Trigonal Fe2Co4InGe from first principles

Fe2Co4InGe was built from Fe2Co4InSi (R-3m; itself made from Co2FeSi by substitution) by replacing Si by Ge.

Method
Structure relaxed by PBE in the program VASP. Also run on that structure: r2SCAN (VASP). Relaxed separately: the machine-learned potential SevenNet-0.

Computing times, on virtual CPUs of a shared server
Method | k-points | One run
PBE (VASP) | 10×10×10 | 2.5 min on 12 CPUs
r2SCAN (VASP) | 10×10×10 | 9.1 min on 16 CPUs
SevenNet-0 | n/a | under 1 s on 1 CPU
One run is the wall time to compute the 8-atom cell from scratch, at fixed geometry with those k-points, plus any analysis of its bands, orbitals and charges, which differs between methods.

The density of states is a broadened average over interpolated bands, and can be 20% or more from the value at the Fermi level itself. The orbitals' densities at the program's own Fermi level add up to more than the PBE density of states. Two such values in three are over 10% too low, and some by half. The spins were started parallel, and another order may lie lower.

Structure
The crystal is trigonal (R-3m). Its primitive cell in POSCAR format:
Fe2Co4InGe
1.0
-2.0684 -3.5826 0
2.0684 -3.5826 0
0 2.3884 6.8006
Ge Fe Co In
1 2 4 1
Direct
0.5 0.5 0.5
0.2496 0.2496 0.7488
0.7504 0.7504 0.2512
0.3819 0.3819 0.1458
0.6181 0.6181 0.8542
0.8702 0.8702 0.6105
0.1298 0.1298 0.3895
0 0 0

Properties
Property | Method and value
Formation energy (eV/atom) | PBE gives −0.061, SevenNet-0 gives −0.107
Spin moment per atom (μB) | PBE gives 1.37, r2SCAN gives 1.38
Volume per atom (Å³) | PBE gives 12.60, SevenNet-0 gives 12.47
Bulk modulus (GPa) | SevenNet-0 gives 208
Density of states at E_F (states/eV per atom) | PBE gives 0.37, r2SCAN gives 0.23

It has no band gap in PBE, and the states at the Fermi level are mainly Co d and Fe d. In Quantum ESPRESSO, PBE gives a density of states at E_F of 0.30 states/eV per atom.

Stability
At 0 K, SevenNet-0 finds no imaginary vibration in a supercell of 32 atoms.